Relaxed structures: Cu3PSe4

In Cu3PSe4, every Cu atom was replaced by Li or Au. Each began in the structure of Cu3PSe4, and the atoms and the lattice relaxed within its symmetry.

Cu3PSe4 (I-42m), relaxed in LDA (GPAW):
{"group": "I-42m", "cell": {"a": 5.407, "c": 10.669}, "sites": [["Cu", "2a", 0, 0, 0], ["Cu", "4d", 0, 0.5, 0.25], ["P", "2b", 0, 0, 0.5], ["Se", "8i", 0.243, 0.243, 0.6248]]}

Cu3PSe4 (I-42m), relaxed in vdW-DF3-opt1 (Quantum ESPRESSO):
{"group": "I-42m", "cell": {"a": 5.479, "c": 10.806}, "sites": [["Cu", "2a", 0, 0, 0], ["Cu", "4d", 0, 0.5, 0.25], ["P", "2b", 0, 0, 0.5], ["Se", "8i", 0.2426, 0.2426, 0.6247]]}

Cu3PSe4 (I-42m), relaxed in TPSSh (VASP):
{"group": "I-42m", "cell": {"a": 5.528, "c": 10.834}, "sites": [["Cu", "2a", 0, 0, 0], ["Cu", "4d", 0, 0.5, 0.25], ["P", "2b", 0, 0, 0.5], ["Se", "8i", 0.2361, 0.2361, 0.6225]]}

Cu3PSe4 (I-42m), relaxed in HSE06 (VASP):
{"group": "I-42m", "cell": {"a": 5.544, "c": 10.827}, "sites": [["Cu", "2a", 0, 0, 0], ["Cu", "4d", 0, 0.5, 0.25], ["P", "2b", 0, 0, 0.5], ["Se", "8i", 0.2329, 0.2329, 0.6213]]}

Cu3PSe4 (I-42m), relaxed in vdW-DF (SIESTA):
{"group": "I-42m", "cell": {"a": 5.756, "c": 11.325}, "sites": [["Cu", "2a", 0, 0, 0], ["Cu", "4d", 0, 0.5, 0.25], ["P", "2b", 0, 0, 0.5], ["Se", "8i", 0.2386, 0.2386, 0.6233]]}

Li3PSe4 (I-42m), relaxed in PBEsol (VASP):
{"group": "I-42m", "cell": {"a": 5.952, "c": 10.151}, "sites": [["Li", "2a", 0, 0, 0], ["Li", "4d", 0, 0.5, 0.25], ["P", "2b", 0, 0, 0.5], ["Se", "8i", 0.2164, 0.2164, 0.625]]}

Li3PSe4 (I-42m), relaxed in LDA (GPAW):
{"group": "I-42m", "cell": {"a": 5.872, "c": 10.045}, "sites": [["Li", "2a", 0, 0, 0], ["Li", "4d", 0, 0.5, 0.25], ["P", "2b", 0, 0, 0.5], ["Se", "8i", 0.2183, 0.2183, 0.6256]]}

Li3PSe4 (I-42m), relaxed in vdW-DF3-opt1 (Quantum ESPRESSO):
{"group": "I-42m", "cell": {"a": 5.93, "c": 10.237}, "sites": [["Li", "2a", 0, 0, 0], ["Li", "4d", 0, 0.5, 0.25], ["P", "2b", 0, 0, 0.5], ["Se", "8i", 0.2182, 0.2182, 0.6248]]}

Au3PSe4 (I-42m), unstable to distortion according to a learned potential, relaxed in LDA (GPAW):
{"group": "I-42m", "cell": {"a": 5.762, "c": 11.333}, "sites": [["Au", "2a", 0, 0, 0], ["Au", "4d", 0, 0.5, 0.25], ["P", "2b", 0, 0, 0.5], ["Se", "8i", 0.2301, 0.2301, 0.6171]]}

Au3PSe4 (I-42m), unstable to distortion according to a learned potential, relaxed in vdW-DF3-opt1 (Quantum ESPRESSO):
{"group": "I-42m", "cell": {"a": 5.847, "c": 11.441}, "sites": [["Au", "2a", 0, 0, 0], ["Au", "4d", 0, 0.5, 0.25], ["P", "2b", 0, 0, 0.5], ["Se", "8i", 0.2289, 0.2289, 0.6167]]}

Au3PSe4 (I-42m), unstable to distortion according to a learned potential, relaxed in HSE06 (VASP):
{"group": "I-42m", "cell": {"a": 5.846, "c": 11.483}, "sites": [["Au", "2a", 0, 0, 0], ["Au", "4d", 0, 0.5, 0.25], ["P", "2b", 0, 0, 0.5], ["Se", "8i", 0.2227, 0.2227, 0.6143]]}

Au3PSe4 (I-42m), unstable to distortion according to a learned potential, relaxed in vdW-DF (SIESTA):
{"group": "I-42m", "cell": {"a": 6.152, "c": 11.925}, "sites": [["Au", "2a", 0, 0, 0], ["Au", "4d", 0, 0.5, 0.25], ["P", "2b", 0, 0, 0.5], ["Se", "8i", 0.2235, 0.2235, 0.6147]]}
